Computed properties of WNiCu (Cmmm)

WNiCu was modelled from WNiAl (Cmmm; itself made from TiAl2 by substitution) by replacing Al by Cu.

Method
The geometry is from r2SCAN (VASP, 500 eV cutoff) under symmetry constraints. Values from PBEsol (VASP) follow a separate relaxation.

Computing times, on virtual CPUs of a shared Intel Xeon server
Method | k-points | One run
r2SCAN (VASP) | 9×9×9 | 4.1 min on 8 CPUs
PBEsol (VASP) | 9×9×9 | 2 min on 2 CPUs
One run is the wall time to compute the 6-atom cell from scratch, at fixed geometry with those k-points, plus any analysis of its bands, orbitals and charges, which differs between methods.

The cell's proportions changed by 28% as it relaxed. The properties listed below are for a state with no moment on Ni. The density of states is a broadened average over interpolated bands, and can be 20% or more from the value at the Fermi level itself.

Properties
Formation energy (eV/atom): r2SCAN gives 0.297, PBEsol gives 0.244
Volume per atom (Å³): r2SCAN gives 12.67, PBEsol gives 12.52
Density of states at E_F (states/eV per atom): r2SCAN gives 0.85, PBEsol gives 0.87

It has no band gap in r2SCAN, and the states at the Fermi level are mainly Ni d and W d. The machine-learned potential SevenNet-l3i5 has no result, as it relaxes the crystal to another structure. The force field EAM has no result, as it relaxes the crystal to another structure.

Stability
In r2SCAN it is unstable against its elements.

Structure
data_WNiCu
_symmetry_space_group_name_H-M 'Cmmm'
_symmetry_Int_Tables_number 65
_cell_length_a 3.57
_cell_length_b 11.118
_cell_length_c 3.831
_cell_angle_alpha 90
_cell_angle_beta 90
_cell_angle_gamma 90
loop_
_atom_site_label
_atom_site_fract_x
_atom_site_fract_y
_atom_site_fract_z
Cu1 0 0.342 0.5
Ni1 0 0.5 0
Ni2 0 0 0.5
W1 0 0.166 0